Relaxed structures: CoPtSi4

Films of CoPtSi4 with (11-20) faces were cut to different thicknesses. Each has the bulk's composition, and bare surfaces. Indices refer to the conventional cell of the ordered crystal (R-3m). On the cubic axes of the simpler crystal in which Co and Pt aren't told apart, (11-20) is of the type {110}. The in-plane lattice was held at the bulk's, and all atoms relaxed.

The (11-20) surface of CoPtSi4 (R-3m), 3.9 Å film, relaxed in PBE:
12
Lattice="6.9515 -0.0004 0 -2.1987 6.4051 0 0 0 14.9548" pbc="T T F"
Si 3.727 2.444 6.532
Co -1.099 3.203 6.464
Si 1.025 3.96 6.532
Pt 3.476 0 6.575
Si 5.955 0.817 6.569
Si -1.203 5.588 6.569
Si 2.125 0.758 8.423
Si -0.103 2.386 8.386
Pt 2.376 3.202 8.379
Si 4.856 4.019 8.386
Si 2.628 5.647 8.423
Co 0 0 8.491

The (11-20) surface of CoPtSi4 (R-3m), 5.9 Å film, relaxed in PBE:
18
Lattice="6.9515 -0.0004 0 -2.1987 6.4051 0 0 0 16.9096" pbc="T T F"
Si 3.718 2.448 6.447
Si 1.035 3.957 6.447
Pt 3.476 0 6.574
Si 5.841 0.879 6.593
Co -1.099 3.203 6.602
Si -1.088 5.526 6.593
Co 0 0 8.455
Si 2.151 0.754 8.455
Si -0.042 2.387 8.455
Pt 2.376 3.202 8.455
Si 4.795 4.018 8.455
Si 2.602 5.651 8.455
Pt 3.476 0 10.336
Si 5.841 0.879 10.317
Co -1.099 3.203 10.307
Si -1.088 5.526 10.317
Si 3.718 2.448 10.462
Si 1.035 3.957 10.462

The (11-20) surface of CoPtSi4 (R-3m), 7.8 Å film, relaxed in PBE:
24
Lattice="6.9515 -0.0004 0 -2.1987 6.4051 0 0 0 18.8644" pbc="T T F"
Si 3.561 2.543 6.384
Si 1.192 3.861 6.384
Pt 3.476 0 6.477
Si 5.945 0.806 6.532
Co -1.099 3.203 6.536
Si -1.193 5.599 6.532
Si 2.162 0.732 8.383
Si -0.074 2.367 8.418
Si 4.826 4.038 8.418
Si 2.591 5.673 8.383
Co 0 0 8.531
Pt 2.376 3.202 8.531
Pt 3.476 0 10.333
Co -1.099 3.203 10.334
Si 5.926 0.836 10.446
Si -1.173 5.569 10.446
Si 3.69 2.471 10.481
Si 1.063 3.934 10.481
Co 0 0 12.328
Si -0.093 2.396 12.333
Si 4.846 4.009 12.333
Pt 2.376 3.202 12.387
Si 2.291 0.659 12.481
Si 2.461 5.746 12.481
